Relaxed structures: Pb2Cd2S3Te

Films of Pb2Cd2S3Te with (010) faces were cut to different thicknesses. Each has the bulk's composition, and bare surfaces. Indices refer to the conventional cell of the ordered crystal (Cm). The in-plane lattice was held at the bulk's, and all atoms relaxed.

Pb2Cd2S3Te (Cm), relaxed in PBEsol:
{"group": "Cm", "cell": {"a": 13.419, "b": 4.075, "c": 7.317, "beta": 99.06}, "sites": [["Cd", "2a", 0.2461, 0, 0.7], ["Cd", "2a", 0.2553, 0.5, 0.269], ["Pb", "2a", 0.0012, 0.5, 0.4901], ["Pb", "2a", 0.4834, 0.5, 0.0035], ["S", "2a", 0.1336, 0, 0.3671], ["S", "2a", 0.3628, 0.5, 0.619], ["S", "2a", 0.3705, 0, 0.1578], ["Te", "2a", 0.1471, 0.5, 0.8935]]}

The (010) surface of Pb2Cd2S3Te (Cm), 4.1 Å film, relaxed in r2SCAN:
16
Lattice="7.4419 0.0377 0 -2.0943 13.4451 0 0 0 15.0388" pbc="T T F"
Te -1.358 11.749 5.813
Pb 3.925 0.24 6.31
S 6.249 1.628 6.685
Pb -0.877 6.707 6.706
S 1.501 8.036 6.682
S 3.435 4.995 6.959
Cd 0.595 10.282 7.06
Cd 4.2 10.275 7.212
Cd 5.247 3.553 7.827
Cd 1.642 3.559 7.979
S 2.388 11.718 8.08
Pb -1.924 13.429 8.332
S 2.548 1.314 8.357
S 5.202 8.351 8.353
Pb 2.878 6.963 8.729
Te -0.311 5.027 9.226

The (010) surface of Pb2Cd2S3Te (Cm), 4.1 Å film, relaxed in PBEsol:
16
Lattice="7.3165 0.0034 0 -2.12 13.2514 0 0 0 15.0388" pbc="T T F"
Te -1.387 11.598 5.858
Pb 3.824 0.194 6.363
S 6.172 1.573 6.632
S 1.478 7.916 6.605
Pb -0.925 6.622 6.685
S 3.352 4.91 6.867
Cd 0.539 10.11 7.09
Cd 4.076 10.095 7.282
Cd 5.136 3.47 7.757
Cd 1.599 3.484 7.948
S 2.292 11.536 8.171
S 2.538 1.29 8.434
S 5.112 8.198 8.407
Pb -1.985 13.247 8.354
Pb 2.764 6.82 8.676
Te -0.327 4.972 9.181

The (010) surface of Pb2Cd2S3Te (Cm), 4.1 Å film, relaxed in HSE06:
16
Lattice="7.6947 0.2374 0 -1.805 13.4926 0 0 0 15.0388" pbc="T T F"
Te -1.032 11.852 5.836
Pb 4.009 0.416 6.359
S 1.615 8.052 6.633
Pb -0.725 6.732 6.671
S 6.339 1.735 6.799
Cd 1.023 10.395 6.925
S 3.708 5.067 7.111
Cd 4.775 10.553 7.14
Cd 5.677 3.807 7.898
S 2.805 11.813 7.928
Cd 1.925 3.649 8.114
S 5.437 8.481 8.24
S 2.517 1.305 8.406
Pb -1.628 13.478 8.368
Pb 3.107 7.162 8.679
Te -0.13 5.105 9.203

The (010) surface of Pb2Cd2S3Te (Cm), 6.1 Å film, relaxed in r2SCAN:
24
Lattice="7.4419 0.0377 0 -2.0943 13.4451 0 0 0 17.0776" pbc="T T F"
Te -0.979 11.015 5.977
Pb 3.836 1.086 6.107
Pb -0.369 8.07 6.233
S 3.165 3.666 6.299
S 6.494 1.49 6.397
S 2.306 8.261 6.47
Cd 0.813 3.15 6.914
Cd 3.975 10.11 6.902
S 2.547 0.846 8.539
Cd 4.4 3.776 8.539
Te -0.488 5.047 8.539
Pb 3.116 6.777 8.539
S 5.424 8.322 8.539
Cd 0.238 11.533 8.539
S 2.778 11.658 8.539
Pb 5 13.398 8.539
Cd 0.813 3.15 10.164
Cd 3.975 10.11 10.176
S 2.306 8.261 10.607
S 6.494 1.49 10.68
S 3.165 3.666 10.779
Pb -0.369 8.07 10.845
Pb 3.836 1.086 10.971
Te -0.979 11.015 11.101

The (010) surface of Pb2Cd2S3Te (Cm), 6.1 Å film, relaxed in PBEsol:
24
Lattice="7.3165 0.0034 0 -2.12 13.2514 0 0 0 17.0776" pbc="T T F"
Te -1.075 10.866 6.007
Pb 3.831 1.058 6.147
S 3.203 3.65 6.301
Pb -0.494 7.912 6.253
S 6.477 1.436 6.373
S 2.167 8.09 6.458
Cd 3.79 9.925 6.941
Cd 0.888 3.105 6.962
S 2.49 0.875 8.539
Cd 4.373 3.744 8.539
Te -0.409 5.041 8.539
Pb 2.884 6.592 8.539
S 5.221 8.123 8.539
Cd 0.122 11.3 8.539
S 2.618 11.508 8.539
Pb 4.887 13.167 8.539
Cd 0.888 3.105 10.115
Cd 3.79 9.925 10.137
S 2.167 8.09 10.62
S 6.477 1.436 10.705
S 3.203 3.65 10.777
Pb -0.494 7.912 10.825
Pb 3.831 1.058 10.93
Te -1.075 10.866 11.071

The (010) surface of Pb2Cd2S3Te (Cm), 6.1 Å film, relaxed in HSE06:
24
Lattice="7.6947 0.2374 0 -1.805 13.4926 0 0 0 17.0776" pbc="T T F"
Te -0.585 11.079 6.011
Pb 3.904 1.19 6.127
S 2.981 3.686 6.339
Pb 0.186 8.235 6.291
S 6.597 1.56 6.365
S 2.873 8.534 6.478
Cd 0.609 3.093 6.862
Cd 4.596 10.353 6.899
S 2.618 0.83 8.539
Cd 4.254 3.923 8.539
Te 6.889 5.073 8.539
Pb 3.764 7.101 8.539
S 6.041 8.601 8.539
Cd 0.733 11.693 8.539
S 3.325 11.841 8.539
Pb 5.484 13.612 8.539
Cd 0.609 3.093 10.216
Cd 4.596 10.353 10.179
S 2.873 8.534 10.599
S 6.597 1.56 10.712
S 2.981 3.686 10.738
Pb 0.186 8.235 10.786
Pb 3.904 1.19 10.951
Te -0.585 11.079 11.067

The (010) surface of Pb2Cd2S3Te (Cm), 8.2 Å film, relaxed in r2SCAN:
32
Lattice="7.4419 0.0377 0 -2.0943 13.4451 0 0 0 19.1163" pbc="T T F"
Te -1.545 11.269 5.678
S 6.07 1.585 5.84
Pb 1.803 13.409 5.77
S 3.733 5.212 6.551
Pb -0.792 7.102 6.713
S 1.537 8.495 6.959
Cd 5.442 3.539 7.133
Cd 3.9 9.938 7.134
Cd 2.042 3.598 7.29
S 2.459 1.235 7.637
Pb 7.328 0.106 7.733
Cd 0.249 10.556 7.692
S 2.469 11.869 7.925
S 5.222 8.342 8.629
Te -0.025 4.791 8.702
Pb 2.887 6.819 8.754
Pb 3.934 0.096 10.362
Te -1.072 11.513 10.415
S 6.27 1.62 10.488
S 3.516 5.146 11.191
Cd 1.296 3.833 11.425
Pb 6.281 6.829 11.384
S 1.412 7.958 11.48
Cd 0.995 10.32 11.826
Cd 4.948 3.216 11.983
Cd 4.395 10.261 11.983
S 2.584 1.772 12.157
Pb 0.255 0.38 12.404
S 2.686 11.934 12.566
Pb 2.851 6.686 13.346
S 5.022 8.308 13.276
Te -0.498 4.546 13.438

The (010) surface of Pb2Cd2S3Te (Cm), 8.2 Å film, relaxed in PBEsol:
32
Lattice="7.3165 0.0034 0 -2.12 13.2514 0 0 0 19.1163" pbc="T T F"
Te -1.571 11.12 5.729
S 5.951 1.471 5.877
Pb 1.636 13.134 5.921
S 3.721 5.161 6.537
Pb -0.884 7.006 6.726
S 1.501 8.372 6.852
Cd 5.389 3.455 7.106
Cd 3.757 9.765 7.139
Cd 2.086 3.559 7.376
Pb 7.151 0.042 7.831
S 2.407 1.21 7.801
Cd 0.142 10.309 7.764
S 2.352 11.64 8.075
Te -0.015 4.758 8.701
Pb 2.784 6.759 8.731
S 5.165 8.277 8.689
Pb 3.844 0.133 10.385
S 6.225 1.651 10.428
Te -1.075 11.383 10.415
S 3.412 5.014 11.041
Pb 6.091 6.668 11.286
S 1.347 7.836 11.316
Cd 1.202 3.684 11.352
Cd 1.026 10.184 11.741
Cd 4.817 3.139 11.977
Cd 4.329 10.081 12.01
S 2.561 1.747 12.264
Pb 0.176 0.38 12.39
S 2.661 11.787 12.579
Pb 2.696 6.508 13.196
S 4.891 8.097 13.24
Te -0.511 4.494 13.387

The (010) surface of Pb2Cd2S3Te (Cm), 10.2 Å film, relaxed in r2SCAN:
40
Lattice="7.4419 0.0377 0 -2.0943 13.4451 0 0 0 21.1551" pbc="T T F"
Te -1.499 11.473 5.788
Pb 6.068 6.639 6.171
Pb 4.052 0.029 6.267
S 4.019 4.849 6.498
S 1.768 8.6 6.631
S 6.026 1.715 6.679
Cd 3.8 10.104 6.867
Cd 2.005 3.62 7.226
Cd 0.222 10.322 7.739
S 2.392 1.299 7.985
S 5.341 8.291 8.093
Pb 5.27 13.402 8.206
Cd 5.169 3.367 8.407
Te 0.047 5.132 8.455
Pb 2.873 6.954 8.461
S 2.461 11.838 8.453
Pb 3.857 0.745 10.578
S 6.555 1.785 10.578
Cd 1.096 3.285 10.578
S 3.603 3.637 10.578
Pb -0.629 7.943 10.578
S 2.107 8.659 10.578
Cd 3.578 10.699 10.578
Te -1.034 10.969 10.578
Cd 5.169 3.367 12.748
Te 0.047 5.132 12.7
Pb 2.873 6.954 12.694
S 2.461 11.838 12.702
Pb 5.27 13.402 12.949
S 5.341 8.291 13.062
S 2.392 1.299 13.17
Cd 0.222 10.322 13.416
Cd 2.005 3.62 13.929
Cd 3.8 10.104 14.288
S 6.026 1.715 14.476
S 1.768 8.6 14.524
S 4.019 4.849 14.657
Pb 4.052 0.029 14.888
Pb 6.068 6.639 14.984
Te -1.499 11.473 15.368

The (010) surface of Pb2Cd2S3Te (Cm), 10.2 Å film, relaxed in PBEsol:
40
Lattice="7.3165 0.0034 0 -2.12 13.2514 0 0 0 21.1551" pbc="T T F"
Te -1.546 11.315 5.803
Pb 6.092 6.601 6.246
Pb 1.81 13.239 6.314
S 3.962 4.799 6.498
S 5.904 1.671 6.698
S 1.618 8.426 6.672
Cd 3.637 9.929 6.879
Cd 1.972 3.584 7.273
Cd 0.097 10.151 7.788
S 2.327 1.275 8.055
S 5.236 8.213 8.137
Pb 5.078 13.153 8.25
Cd 5.038 3.298 8.401
Pb 2.821 6.788 8.463
S 2.335 11.627 8.496
Te 0.021 5.058 8.551
Pb 3.79 0.648 10.578
S 6.462 1.662 10.578
Cd 1.134 3.14 10.578
S 3.591 3.598 10.578
Pb -0.616 7.812 10.578
S 2.07 8.483 10.578
Cd 3.51 10.506 10.578
Te -1.023 10.876 10.578
Te 0.021 5.058 12.604
Pb 2.821 6.788 12.692
S 2.335 11.627 12.659
Cd 5.038 3.298 12.754
Pb 5.078 13.153 12.905
S 5.236 8.213 13.018
S 2.327 1.275 13.1
Cd 0.097 10.151 13.367
Cd 1.972 3.584 13.882
Cd 3.637 9.929 14.277
S 5.904 1.671 14.457
S 1.618 8.426 14.483
S 3.962 4.799 14.657
Pb 1.81 13.239 14.841
Pb 6.092 6.601 14.909
Te -1.546 11.315 15.353
